Relaxed structures: Ag4SSe

In Ag4SSe, every S atom was replaced by O or Te. Each began in the structure of Ag4SSe, and the atoms and the lattice relaxed within its symmetry.

Ag4SSe (P4mm), relaxed in LDA (our DFT code):
{"group": "P4mm", "cell": {"a": 5.642, "c": 3.935}, "sites": [["Ag", "4d", 0.2515, 0.2515, 0.9959], ["S", "1b", 0.5, 0.5, 0.6501], ["Se", "1a", 0, 0, 0.3809]]}

Ag4SSe (P4mm), relaxed in r2SCAN+D3(BJ) (our DFT code):
{"group": "P4mm", "cell": {"a": 5.783, "c": 4.02}, "sites": [["Ag", "4d", 0.2482, 0.2482, 0.0033], ["S", "1a", 0, 0, 0.3428], ["Se", "1b", 0.5, 0.5, 0.6293]]}

Ag4SSe (P4mm), relaxed in SCAN+rVV10 (VASP):
{"group": "P4mm", "cell": {"a": 5.763, "c": 4.086}, "sites": [["Ag", "4d", 0.2485, 0.2485, 0.0031], ["S", "1a", 0, 0, 0.3342], ["Se", "1b", 0.5, 0.5, 0.6387]]}

Ag4SSe (P4mm), relaxed in BLYP (SIESTA) (doubtful: it relaxed to a cell whose proportions differ from the given one's by over 8%):
{"group": "P4mm", "cell": {"a": 6.131, "c": 5.126}, "sites": [["Ag", "4d", 0.2523, 0.2523, 0.9975], ["S", "1b", 0.5, 0.5, 0.7447], ["Se", "1a", 0, 0, 0.28]]}

Ag4OSe (P4mm), unstable to distortion according to a learned potential, relaxed in PBEsol (VASP):
{"group": "P4mm", "cell": {"a": 5.7, "c": 3.726}, "sites": [["Ag", "4d", 0.2439, 0.2439, 0.0212], ["O", "1a", 0, 0, 0.2612], ["Se", "1b", 0.5, 0.5, 0.6392]]}

Ag4OSe (P4mm), unstable to distortion according to a learned potential, relaxed in r2SCAN (our DFT code):
{"group": "P4mm", "cell": {"a": 5.781, "c": 3.815}, "sites": [["Ag", "4d", 0.2571, 0.2571, 0.9799], ["O", "1b", 0.5, 0.5, 0.7493], ["Se", "1a", 0, 0, 0.346]]}

Ag4OSe (P4mm), unstable to distortion according to a learned potential, relaxed in LDA (our DFT code) (doubtful: it relaxed to a cell whose proportions differ from the given one's by over 8%):
{"group": "P4mm", "cell": {"a": 5.621, "c": 3.6}, "sites": [["Ag", "4d", 0.2436, 0.2436, 0.0215], ["O", "1a", 0, 0, 0.2737], ["Se", "1b", 0.5, 0.5, 0.6254]]}

Ag4OSe (P4mm), unstable to distortion according to a learned potential, relaxed in r2SCAN+D3(BJ) (our DFT code) (doubtful: it relaxed to a cell whose proportions differ from the given one's by over 8%):
{"group": "P4mm", "cell": {"a": 5.745, "c": 3.687}, "sites": [["Ag", "4d", 0.2576, 0.2576, 0.9803], ["O", "1b", 0.5, 0.5, 0.7309], ["Se", "1a", 0, 0, 0.3629]]}

Ag4OSe (P4mm), unstable to distortion according to a learned potential, relaxed in SCAN+rVV10 (VASP):
{"group": "P4mm", "cell": {"a": 5.722, "c": 3.736}, "sites": [["Ag", "4d", 0.2432, 0.2432, 0.0194], ["O", "1a", 0, 0, 0.2633], ["Se", "1b", 0.5, 0.5, 0.6441]]}

Ag4TeSe (P4mm), relaxed in PBEsol (VASP):
{"group": "P4mm", "cell": {"a": 5.773, "c": 4.383}, "sites": [["Ag", "4d", 0.2487, 0.2487, 0.0104], ["Se", "1a", 0, 0, 0.3605], ["Te", "1b", 0.5, 0.5, 0.6128]]}

Ag4TeSe (P4mm), relaxed in r2SCAN (our DFT code):
{"group": "P4mm", "cell": {"a": 5.872, "c": 4.578}, "sites": [["Ag", "4d", 0.2482, 0.2482, 0.0094], ["Se", "1a", 0, 0, 0.3426], ["Te", "1b", 0.5, 0.5, 0.6347]]}

Ag4TeSe (P4mm), relaxed in LDA (our DFT code):
{"group": "P4mm", "cell": {"a": 5.658, "c": 4.273}, "sites": [["Ag", "4d", 0.2485, 0.2485, 0.0102], ["Se", "1a", 0, 0, 0.3758], ["Te", "1b", 0.5, 0.5, 0.5982]]}

Ag4TeSe (P4mm), relaxed in SCAN+rVV10 (VASP):
{"group": "P4mm", "cell": {"a": 5.781, "c": 4.5}, "sites": [["Ag", "4d", 0.2516, 0.2516, 0.9914], ["Se", "1b", 0.5, 0.5, 0.6468], ["Te", "1a", 0, 0, 0.373]]}
